Relaxed structures from a DFT study of Ta on Ge's site in GeO2 (P42/mnm)

They can include metastable forms and reference structures, such as a clean host or a free molecule. Learned potentials proposed many of the starting structures, and made any amorphous part.

A periodic cell (Ge31O64Ta, net moment 1 μB), relaxed in DD-RSH-CAM:
96
Lattice="0 8.8233 -5.7402 8.8233 0 -5.7402 -8.8233 0 -5.7402" pbc="T T T"
O 0.879 7.944 -15.646
O -1.372 7.454 -14.338
O 0.852 3.554 -12.919
O -0.853 5.254 -12.912
Ge -2.208 6.617 -12.911
Ge 2.214 6.609 -12.911
O -3.571 7.972 -12.912
O 0.854 7.97 -12.886
O 5.27 7.971 -12.919
O -1.341 3.033 -11.482
Ge 0.001 4.405 -11.482
O -3.06 5.765 -11.482
O 1.362 5.756 -11.482
O -5.793 7.484 -11.482
O -1.361 7.465 -11.482
O 3.067 7.462 -11.482
O -3.561 3.561 -10.052
O -5.264 5.264 -10.052
O -0.853 5.255 -10.052
Ge -2.208 6.617 -10.053
Ge 2.214 6.609 -10.053
O -3.571 7.972 -10.052
O 0.854 7.969 -10.079
Ge -2.212 2.212 -10.027
Ge 2.237 2.239 -10.03
O 0.852 3.554 -10.045
O 5.259 3.565 -10.045
O 3.563 5.261 -10.045
Ge -6.613 6.613 -10.027
Ge 6.584 6.586 -10.03
O 5.27 7.971 -10.045
O -0.881 0.881 -9.906
O -3.082 1.371 -8.594
O 1.37 1.372 -8.597
O 5.741 1.371 -8.629
O -5.755 3.07 -8.624
O -1.371 3.083 -8.594
O 3.068 3.07 -8.6
O 7.453 3.082 -8.629
Ge -4.413 4.413 -8.613
Ge -0.001 4.413 -8.612
Ge 4.411 4.413 -8.611
O -7.455 5.743 -8.595
O 1.369 5.743 -8.63
O -3.07 5.755 -8.624
O 5.753 5.755 -8.6
O -5.743 7.455 -8.595
O -1.372 7.454 -8.626
O 3.08 7.455 -8.63
Ge -0.001 0.001 -8.546
O 0.879 7.945 -7.318
O -5.271 0.855 -7.179
O 3.569 0.854 -7.172
Ge -6.586 2.239 -7.194
Ge -2.216 2.216 -7.171
Ge 2.207 2.209 -7.171
Ge 6.611 2.212 -7.197
O -3.565 3.565 -7.179
O 0.851 3.571 -7.172
O 5.262 3.561 -7.172
O -5.261 5.261 -7.179
O -0.854 5.272 -7.179
O 3.559 5.264 -7.173
Ge -2.239 6.586 -7.194
Ge 2.21 6.613 -7.197
O -0.856 0.856 -7.146
Ge -4.42 0.003 -5.742
Ge -0.001 0.001 -5.742
Ge 4.418 0 -5.742
O 5.791 1.341 -5.742
O -7.415 1.41 -5.742
O -3.069 1.364 -5.742
O 1.359 1.361 -5.742
O -5.745 3.081 -5.742
O -1.364 3.069 -5.742
O 3.059 3.061 -5.742
Ge -4.412 4.413 -5.742
Ge -0.003 4.42 -5.742
Ge 4.411 4.413 -5.742
O -3.08 5.745 -5.742
O 1.339 5.793 -5.742
O -1.41 7.415 -5.742
O -5.271 0.855 -4.305
O -0.856 0.856 -4.338
O 3.569 0.853 -4.312
Ge -2.216 2.216 -4.313
Ge 2.207 2.209 -4.313
O 0.851 3.571 -4.312
O -0.855 5.272 -4.305
Ge -4.413 0.001 -2.872
Ge -0.001 0.001 -2.939
Ge 4.411 0.001 -2.872
O 1.37 1.372 -2.886
Ge -0.001 4.413 -2.872
O -0.88 0.881 -1.578
Ta -0.001 0.001 -0.001

A periodic cell (Ge31O64Ta, charge -1), relaxed in DD-RSH-CAM:
96
Lattice="0 8.8233 -5.7402 8.8233 0 -5.7402 -8.8233 0 -5.7402" pbc="T T T"
O 0.879 7.938 -15.641
O 1.36 5.735 -14.318
O -1.379 7.454 -14.334
O 3.082 7.457 -14.318
O 0.843 3.549 -12.916
O -0.865 5.255 -12.909
Ge -2.215 6.618 -12.909
Ge 2.205 6.612 -12.906
O -3.578 7.968 -12.909
O 0.847 7.97 -12.884
O 5.268 7.973 -12.916
O 1.405 1.414 -11.48
O -1.351 3.042 -11.48
O 3.075 3.085 -11.479
Ge -0.012 4.399 -11.48
Ge 4.404 4.413 -11.48
O 5.732 5.741 -11.48
O -3.069 5.764 -11.48
O 1.351 5.756 -11.48
O 7.402 7.412 -11.48
O -5.791 7.482 -11.48
O -1.367 7.466 -11.48
O 3.06 7.466 -11.48
Ge -4.434 8.82 -11.48
O -0.865 5.255 -10.05
Ge -2.215 6.618 -10.05
Ge 2.205 6.612 -10.054
O -3.578 7.968 -10.05
O 0.847 7.969 -10.075
Ge -2.216 2.209 -10.021
Ge 2.227 2.236 -10.032
O 0.843 3.549 -10.043
O -3.568 3.561 -10.045
O 5.251 3.565 -10.045
O -5.272 5.265 -10.045
O 3.556 5.261 -10.045
Ge -6.623 6.616 -10.021
Ge 6.58 6.59 -10.032
O 5.268 7.973 -10.043
O -0.895 0.888 -9.9
Ge -0.008 0.001 -8.559
Ge 4.404 0.001 -8.61
O -3.098 1.37 -8.578
O 1.363 1.372 -8.594
O 5.726 1.369 -8.642
O -5.763 3.07 -8.618
O -1.377 3.091 -8.578
O 3.06 3.07 -8.601
O 7.447 3.091 -8.642
Ge -4.42 4.413 -8.609
Ge -0.008 4.413 -8.61
Ge 4.404 4.413 -8.61
Ge 8.815 4.413 -8.61
O 1.36 5.735 -8.642
O -3.076 5.756 -8.618
O 5.747 5.757 -8.601
O -1.38 7.453 -8.626
O 3.082 7.457 -8.642
O 0.878 7.938 -7.319
O -5.284 0.853 -7.176
O 3.562 0.858 -7.169
Ge -6.597 2.236 -7.187
Ge -2.221 2.215 -7.166
Ge 2.199 2.208 -7.169
Ge 6.607 2.209 -7.198
O -3.572 3.565 -7.175
O 0.848 3.571 -7.169
O 5.256 3.561 -7.174
O -5.268 5.261 -7.175
O -0.859 5.278 -7.176
O 3.551 5.266 -7.174
Ge -2.243 6.59 -7.187
Ge 2.2 6.617 -7.198
O -0.863 0.857 -7.144
Ge -0.008 0.002 -5.739
Ge 4.418 0.006 -5.74
Ta 8.815 0.001 -5.739
O 5.774 1.344 -5.74
O -3.077 1.36 -5.74
O 1.351 1.36 -5.74
O -1.367 3.07 -5.74
O 3.052 3.062 -5.74
Ge -0.004 4.427 -5.739
Ge 4.404 4.413 -5.74
O 1.335 5.784 -5.74
O -5.284 0.853 -4.303
O -0.863 0.857 -4.335
O 3.562 0.858 -4.31
Ge -2.221 2.215 -4.313
Ge 2.199 2.208 -4.31
O 0.848 3.571 -4.31
O -0.86 5.278 -4.303
Ge -0.008 0.001 -2.922
Ge 4.404 0.001 -2.87
O 1.363 1.372 -2.885
O -0.895 0.888 -1.579
